Relaxed structures: Sn2PtSSe5

In Sn2PtSSe5 at 4 GPa, every Sn atom was replaced by Ti or Hf. Each began in the structure of Sn2PtSSe5, and the atoms and the lattice relaxed at 4 GPa within its symmetry.

Sn2PtSSe5 (P3m1), at 4 GPa, relaxed in rev-vdW-DF2 (CP2K):
{"group": "P3m1", "cell": {"a": 3.808, "c": 15.924}, "sites": [["Pt", "1a", 0, 0, 0.673], ["S", "1b", "1/3", "2/3", 0.7436], ["Se", "1b", "1/3", "2/3", 0.0865], ["Se", "1b", "1/3", "2/3", 0.4477], ["Se", "1c", "2/3", "1/3", 0.2433], ["Se", "1c", "2/3", "1/3", 0.5939], ["Se", "1c", "2/3", "1/3", 0.8829], ["Sn", "1a", 0, 0, 0.3449], ["Sn", "1a", 0, 0, 0.9841]]}

Ti2PtSSe5 (P3m1), at 4 GPa, relaxed in r2SCAN+rVV10 (our DFT code):
{"group": "P3m1", "cell": {"a": 3.534, "c": 16.42}, "sites": [["Pt", "1a", 0, 0, 0.673], ["S", "1b", "1/3", "2/3", 0.7483], ["Se", "1b", "1/3", "2/3", 0.0831], ["Se", "1b", "1/3", "2/3", 0.4301], ["Se", "1c", "2/3", "1/3", 0.2467], ["Se", "1c", "2/3", "1/3", 0.5893], ["Se", "1c", "2/3", "1/3", 0.8998], ["Ti", "1a", 0, 0, 0.3382], ["Ti", "1a", 0, 0, 0.9915]]}

Ti2PtSSe5 (P3m1), at 4 GPa, relaxed in rVV10 (our DFT code):
{"group": "P3m1", "cell": {"a": 3.58, "c": 16.528}, "sites": [["Pt", "1a", 0, 0, 0.6731], ["S", "1b", "1/3", "2/3", 0.7496], ["Se", "1b", "1/3", "2/3", 0.084], ["Se", "1b", "1/3", "2/3", 0.4308], ["Se", "1c", "2/3", "1/3", 0.2458], ["Se", "1c", "2/3", "1/3", 0.5876], ["Se", "1c", "2/3", "1/3", 0.8993], ["Ti", "1a", 0, 0, 0.3381], ["Ti", "1a", 0, 0, 0.9917]]}

Hf2PtSSe5 (P3m1), at 4 GPa, relaxed in r2SCAN+rVV10 (our DFT code):
{"group": "P3m1", "cell": {"a": 3.655, "c": 16.685}, "sites": [["Hf", "1a", 0, 0, 0.3417], ["Hf", "1a", 0, 0, 0.9883], ["Pt", "1a", 0, 0, 0.672], ["S", "1b", "1/3", "2/3", 0.7424], ["Se", "1b", "1/3", "2/3", 0.0832], ["Se", "1b", "1/3", "2/3", 0.437], ["Se", "1c", "2/3", "1/3", 0.2473], ["Se", "1c", "2/3", "1/3", 0.5944], ["Se", "1c", "2/3", "1/3", 0.8936]]}

Hf2PtSSe5 (P3m1), at 4 GPa, relaxed in rVV10 (our DFT code):
{"group": "P3m1", "cell": {"a": 3.703, "c": 16.753}, "sites": [["Hf", "1a", 0, 0, 0.3416], ["Hf", "1a", 0, 0, 0.9884], ["Pt", "1a", 0, 0, 0.6722], ["S", "1b", "1/3", "2/3", 0.744], ["Se", "1b", "1/3", "2/3", 0.0843], ["Se", "1b", "1/3", "2/3", 0.4382], ["Se", "1c", "2/3", "1/3", 0.2461], ["Se", "1c", "2/3", "1/3", 0.5927], ["Se", "1c", "2/3", "1/3", 0.8925]]}

Hf2PtSSe5 (P3m1), at 4 GPa, relaxed in rev-vdW-DF2 (CP2K):
{"group": "P3m1", "cell": {"a": 3.664, "c": 16.712}, "sites": [["Hf", "1a", 0, 0, 0.3411], ["Hf", "1a", 0, 0, 0.9884], ["Pt", "1a", 0, 0, 0.673], ["S", "1b", "1/3", "2/3", 0.7444], ["Se", "1b", "1/3", "2/3", 0.0841], ["Se", "1b", "1/3", "2/3", 0.4375], ["Se", "1c", "2/3", "1/3", 0.2458], ["Se", "1c", "2/3", "1/3", 0.593], ["Se", "1c", "2/3", "1/3", 0.8926]]}
